Relaxed structures: Ba3SnS4

One point defect at a time was put into Ba3SnS4: Sn vacancy; S-on-Sn antisite. The perfect cell has 32 atoms. Its lattice was held, and the atoms relaxed.

Ba3SnS4 (Pmm2), relaxed in HSE06:
{"group": "Pmm2", "cell": {"a": 4.423, "b": 12.419, "c": 4.557}, "sites": [["Ba", "1a", 0, 0, 0.9964], ["Ba", "2h", 0.5, 0.2596, 0.4957], ["S", "1c", 0.5, 0, 0.4948], ["S", "1d", 0.5, 0.5, 0.3184], ["S", "2g", 0, 0.2585, 0.9997], ["Sn", "1b", 0, 0.5, 0.9806]]}

Ba3SnS4 (Pmm2), relaxed in r2SCAN+SOC:
{"group": "Pmm2", "cell": {"a": 4.441, "b": 12.384, "c": 4.566}, "sites": [["Ba", "1a", 0, 0, 0.0019], ["Ba", "2h", 0.5, 0.2611, 0.5029], ["S", "1c", 0.5, 0, 0.5001], ["S", "1d", 0.5, 0.5, 0.296], ["S", "2g", 0, 0.2586, 0.0055], ["Sn", "1b", 0, 0.5, 0.9664]]}

A neutral Sn vacancy in Ba3SnS4 (Pmm2), 32-atom cell, relaxed in HSE06:
31
Lattice="0 0 -9.1141 -8.8454 0 -4.557 0 12.4192 0" pbc="T T T"
S -6.622 0.028 -11.452
Ba -6.725 3.301 -11.527
Ba -6.568 9.208 -11.486
S -5.296 6.263 -11.132
Sn -8.756 6.452 -9.54
Ba -4.434 0.035 -9.188
S -8.815 3.04 -9.164
S -8.814 9.102 -9.218
S -4.448 9.442 -9.169
S -0.102 3.104 -9.136
S -4.533 3.328 -9.066
Sn -4.868 5.762 -8.853
S -6.942 6.16 -7.627
S -3.08 6.263 -7.335
Ba -2.192 9.272 -7.046
S -2.239 0.024 -6.889
Ba -6.618 9.237 -6.89
S -6.637 12.394 -6.902
Ba -6.789 3.11 -6.75
Ba -2.161 3.236 -6.8
Sn -4.272 6.377 -4.743
S -4.324 9.126 -4.661
S -4.448 3.109 -4.609
S -8.78 9.311 -4.626
Ba -4.413 12.415 -4.602
Ba -0.005 12.386 -4.623
S -1.99 6.202 -3.552
Ba -2.192 3.282 -2.389
S -2.224 12.406 -2.357
Ba -2.203 9.081 -2.245
Ba -0.027 12.411 -0.057

A neutral Sn vacancy in Ba3SnS4 (Pmm2), 32-atom cell, relaxed in PBEsol:
31
Lattice="0 0 -8.9634 -8.7708 0 -4.4817 0 12.2558 0" pbc="T T T"
S -6.569 0.045 -11.259
Ba -6.662 3.27 -11.32
Ba -6.53 9.067 -11.304
S -5.236 6.175 -11.028
Sn -8.676 6.31 -9.41
S -8.744 8.999 -9.056
Ba -4.398 0.019 -9.033
S -8.737 3.039 -9.009
S -0.083 3.069 -8.986
S -4.423 9.258 -9.005
S -4.48 3.271 -8.924
Sn -4.8 5.741 -8.718
S -6.888 6.082 -7.474
S -2.988 6.169 -7.183
Ba -2.179 9.147 -6.883
S -2.226 0.037 -6.774
Ba -6.572 9.106 -6.756
S -6.583 12.238 -6.792
Ba -6.717 3.077 -6.657
Ba -2.134 3.191 -6.701
Sn -4.268 6.194 -4.692
S -4.309 9.064 -4.575
Ba -4.383 0.001 -4.524
S -4.399 3.145 -4.543
S -8.73 9.186 -4.543
Ba -0.008 12.219 -4.542
S -1.984 6.103 -3.495
S -2.21 0.001 -2.317
Ba -2.177 3.248 -2.319
Ba -2.201 8.944 -2.228
Ba -0.029 12.245 -0.056

A neutral Sn vacancy in Ba3SnS4 (Pmm2), 32-atom cell, relaxed in r2SCAN:
31
Lattice="0 0 -9.1348 -8.879 0 -4.5674 0 12.3981 0" pbc="T T T"
S -6.652 0.026 -11.474
Ba -6.753 3.312 -11.541
Ba -6.595 9.17 -11.509
S -5.23 6.246 -11.186
Sn -8.785 6.452 -9.612
Ba -4.454 0.042 -9.202
S -8.843 3.039 -9.173
S -8.849 9.094 -9.233
S -4.47 9.411 -9.18
S -0.108 3.12 -9.148
S -4.549 3.311 -9.075
Sn -4.879 5.758 -8.884
S -6.985 6.152 -7.691
S -3.104 6.258 -7.336
Ba -2.197 9.259 -7.047
S -2.248 0.031 -6.899
Ba -6.643 9.212 -6.896
S -6.666 12.373 -6.909
Ba -6.815 3.117 -6.756
Ba -2.166 3.244 -6.794
Sn -4.305 6.365 -4.777
S -4.34 9.122 -4.668
S -4.469 3.11 -4.612
S -8.817 9.272 -4.632
Ba -4.432 12.391 -4.604
Ba -0.007 12.361 -4.624
S -1.995 6.179 -3.635
Ba -2.213 3.292 -2.378
S -2.235 12.378 -2.352
Ba -2.222 9.035 -2.242
Ba -0.029 12.391 -0.051

A neutral Sn vacancy in Ba3SnS4 (Pmm2), 32-atom cell, relaxed in r2SCAN+SOC:
31
Lattice="0 0 -9.1317 -8.8826 0 -4.5659 0 12.384 0" pbc="T T T"
S -6.655 0.025 -11.469
Ba -6.756 3.312 -11.536
Ba -6.598 9.156 -11.505
S -5.222 6.239 -11.185
Sn -8.787 6.443 -9.612
Ba -4.456 0.041 -9.199
S -8.847 3.038 -9.168
S -8.853 9.084 -9.23
S -4.472 9.396 -9.175
S -0.109 3.12 -9.144
S -4.552 3.307 -9.07
Sn -4.882 5.754 -8.881
S -6.989 6.146 -7.691
S -3.108 6.251 -7.334
Ba -2.196 9.248 -7.044
S -2.25 0.031 -6.896
Ba -6.647 9.201 -6.893
S -6.669 12.358 -6.906
Ba -6.817 3.114 -6.752
Ba -2.167 3.241 -6.79
Sn -4.307 6.361 -4.78
S -4.341 9.113 -4.667
S -4.471 3.104 -4.61
S -8.82 9.259 -4.63
Ba -0.007 12.348 -4.621
Ba -4.435 12.375 -4.602
S -1.996 6.171 -3.642
Ba -2.216 3.29 -2.375
S -2.236 12.362 -2.351
Ba -2.224 9.022 -2.24
Ba -0.029 12.378 -0.05

A neutral S-on-Sn antisite in Ba3SnS4 (Pmm2), 32-atom cell, relaxed in HSE06:
32
Lattice="0 0 -9.1141 -8.8454 0 -4.557 0 12.4192 0" pbc="T T T"
S -8.739 4.811 -13.588
Ba -6.579 3.331 -11.517
Ba -6.75 9.124 -11.463
S -6.65 12.38 -11.444
S -5.186 6.22 -11.115
Sn -8.739 6.047 -9.58
Ba -4.461 0.073 -9.176
S -8.813 3.418 -9.198
S -8.844 9.47 -9.156
S -4.484 3.096 -9.138
S -4.536 9.192 -9.058
S -0.084 9.251 -9.127
Sn -4.867 6.752 -8.835
S -6.946 6.36 -7.639
S -3.132 6.284 -7.256
Ba -2.238 3.264 -6.987
S -2.255 0.015 -6.881
S -6.663 0.081 -6.877
Ba -6.613 3.319 -6.808
Ba -2.149 9.251 -6.807
Ba -6.821 9.386 -6.802
Sn -4.348 6.424 -4.764
Ba -4.43 0.05 -4.581
Ba -0.028 0.135 -4.6
S -4.347 3.155 -4.624
S -4.463 9.172 -4.632
S -2.016 6.313 -3.657
Ba -2.197 9.142 -2.356
Ba -2.28 3.505 -2.265
S -2.245 12.398 -2.329
S -0.006 2.75 -0.079
Ba -0.056 12.279 -0.036

A neutral S-on-Sn antisite in Ba3SnS4 (Pmm2), 32-atom cell, relaxed in PBEsol:
32
Lattice="0 0 -8.9634 -8.7708 0 -4.4817 0 12.2558 0" pbc="T T T"
Ba -6.551 3.3 -11.313
Ba -6.675 9.001 -11.28
S -6.597 12.239 -11.25
S -5.163 6.142 -11.018
Sn -8.654 6.024 -9.439
Ba -4.426 0.079 -9.02
S -4.456 3.112 -8.979
S -8.747 3.341 -9.039
S -0.091 9.112 -8.972
S -8.761 9.299 -8.996
S -4.486 9.07 -8.913
Sn -4.805 6.59 -8.701
S -6.889 6.256 -7.467
S -3.029 6.183 -7.126
Ba -2.195 3.219 -6.858
S -2.242 0.025 -6.766
S -6.608 0.084 -6.765
Ba -6.588 3.264 -6.704
Ba -2.154 9.127 -6.676
Ba -6.733 9.245 -6.677
Sn -4.335 6.235 -4.718
S -4.314 3.197 -4.554
Ba -4.4 0.063 -4.501
Ba -0.029 0.123 -4.52
S -4.433 9.12 -4.544
S -8.673 4.766 -4.436
S -2.009 6.229 -3.591
S -2.228 0.014 -2.288
Ba -2.208 9.016 -2.307
Ba -2.236 3.461 -2.219
S 0.001 2.698 -0.062
Ba -0.055 12.105 -0.034

A neutral S-on-Sn antisite in Ba3SnS4 (Pmm2), 32-atom cell, relaxed in r2SCAN:
32
Lattice="0 0 -9.1348 -8.879 0 -4.5674 0 12.3981 0" pbc="T T T"
S -8.813 4.828 -13.656
Ba -6.604 3.341 -11.542
Ba -6.776 9.091 -11.479
S -6.678 12.363 -11.466
S -5.145 6.21 -11.166
Sn -8.769 6.031 -9.639
Ba -4.48 0.065 -9.19
S -4.506 3.105 -9.152
S -8.845 3.405 -9.22
S -8.873 9.454 -9.163
S -4.548 9.182 -9.071
S -0.087 9.205 -9.139
Sn -4.878 6.727 -8.865
S -6.983 6.345 -7.69
S -3.152 6.266 -7.261
Ba -2.243 3.257 -6.993
S -2.264 0.013 -6.892
S -6.688 0.085 -6.884
Ba -6.638 3.32 -6.82
Ba -2.153 9.225 -6.801
Ba -6.842 9.361 -6.806
Sn -4.377 6.408 -4.791
Ba -4.447 0.047 -4.582
Ba -0.028 0.141 -4.601
S -4.364 3.162 -4.63
S -4.483 9.172 -4.634
S -2.021 6.307 -3.723
Ba -2.287 3.521 -2.255
Ba -2.216 9.107 -2.345
S -2.253 12.382 -2.323
S -0.003 2.756 -0.072
Ba -0.056 12.251 -0.029

A neutral S-on-Sn antisite in Ba3SnS4 (Pmm2), 32-atom cell, relaxed in r2SCAN+SOC:
32
Lattice="0 0 -9.1317 -8.8826 0 -4.5659 0 12.384 0" pbc="T T T"
S -8.814 4.827 -13.653
Ba -6.608 3.341 -11.538
Ba -6.779 9.076 -11.474
S -6.682 12.348 -11.461
S -5.133 6.203 -11.166
Sn -8.771 6.025 -9.641
Ba -4.483 0.066 -9.186
S -8.849 3.401 -9.216
S -8.877 9.442 -9.158
Ba -0.057 12.236 -9.16
S -4.508 3.105 -9.147
S -4.551 9.173 -9.066
S -0.087 9.19 -9.135
Sn -4.88 6.719 -8.865
S -6.986 6.337 -7.692
S -3.154 6.258 -7.26
Ba -2.245 3.253 -6.987
S -2.265 0.012 -6.888
S -6.692 0.085 -6.88
Ba -6.642 3.316 -6.815
Ba -2.153 9.214 -6.796
Ba -6.845 9.349 -6.802
Sn -4.379 6.401 -4.796
Ba -4.45 0.046 -4.579
Ba -0.029 0.141 -4.598
S -4.366 3.158 -4.627
S -4.485 9.162 -4.633
S -2.021 6.3 -3.732
Ba -2.29 3.521 -2.251
Ba -2.218 9.093 -2.341
S -2.255 12.368 -2.321
S -0.006 2.755 -0.07
